Crystal record: SrCuO6I (P312)

The starting structure is a calculated one from the Alexandria database (agm005093364).

How was it computed?
HSE06: hybrid DFT (our DFT code), gave the structure
r2SCAN: meta-GGA DFT (our DFT code), relaxed for itself
optB88-vdW+U: plane-wave DFT (VASP; U = 4 eV on Cu d), at the HSE06 geometry

Computing times, on virtual CPUs of a shared AMD EPYC server
Method | k-points | One run
HSE06 (our DFT code) | 3×3×3 | 77 s on 1 CPU
r2SCAN (our DFT code) | 6×6×5 | 98 s on 1 CPU
optB88-vdW+U (VASP) | 6×6×5 | not given
r2SCAN+D4 (our DFT code) | 6×6×5 | 48 s on 1 CPU
MGGAC (VASP) | 6×6×5 | not given
HISS (our DFT code) | 3×3×3 | 84 s on 1 CPU
PBEsol+DMFT (w2dynamics) | 8×8×6 | not given
One run is the wall time to compute the 9-atom cell from scratch, at fixed geometry with those k-points, plus any analysis of its bands, orbitals and charges, which differs between methods. Semilocal runs correct the energies, forces and stresses of HSE06 (our DFT code) and HISS (our DFT code) for a coarse k-mesh, and a single run's time leaves them out. DMFT's k-points and times are for primitive cells, which can have fewer atoms, and one run covers its bands and all the iterations of its loop.

Spin-orbit coupling is left out of the properties listed below, though the crystal holds I. The formation energy's elemental references include the I2 molecule. The HSE06 k-mesh is coarse, which can put its gap about 0.05 eV off. Bulk SrCuO6I was computed with parallel spins. At its relaxed geometry under PBEsol, the lower of two antiparallel starts ends within 15 meV per magnetic atom, so the true order is left open.

Where are the atoms?
The crystal is trigonal (P312). Its primitive cell in POSCAR format:
SrCuO6I
1.0
4.4201 2.552 0
-4.4201 2.552 0
0 0 5.4097
O Cu Sr I
6 1 1 1
Direct
0.3848 0.0156 0.6969
0.9844 0.3692 0.6969
0.6308 0.6152 0.6969
0.9844 0.6152 0.3031
0.6308 0.0156 0.3031
0.3848 0.3692 0.3031
0.3333 0.6667 0.5
0 0 0
0.6667 0.3333 0.5

What is known of its stability?
At 0 K, HSE06 finds no imaginary vibration at the zone centre, though PBEsol in the program VASP finds a vibration that is very soft or unstable.

What does the calculation predict?
Property | HSE06 | r2SCAN | optB88-vdW+U
Band gap (eV) | 2.70 | 1.17 | 0.91
Formation energy (eV/atom) | −1.027 | −1.214 | n/a
Spin moment per atom (μB) | 0.22 | 0.22 | 0.22
Volume per atom (Å³) | 13.56 | 13.62 | n/a

In VASP, PBEsol converged to another spin state. MGGAC in the program VASP disagrees on the spin moment per atom, giving 0.00 μB. Local-orbital AM05 in the program SIESTA disagrees on the spin moment per atom, giving 0.00 μB. Dynamical mean-field theory (PBEsol+DMFT in w2dynamics; U = 9.4 eV and J = 0.98 eV on Cu d; a static U of 3 eV on I p and 8 eV on O p) describes the paramagnet at 600 K. Such results depend on U and J, and a gap is typically 0.6 eV off. The paramagnet is an insulator, whose states are 32% Cu d just below the gap and 77% just above. It has a gap of about 2.1 eV and unscreened d moments of up to 1.6 μB.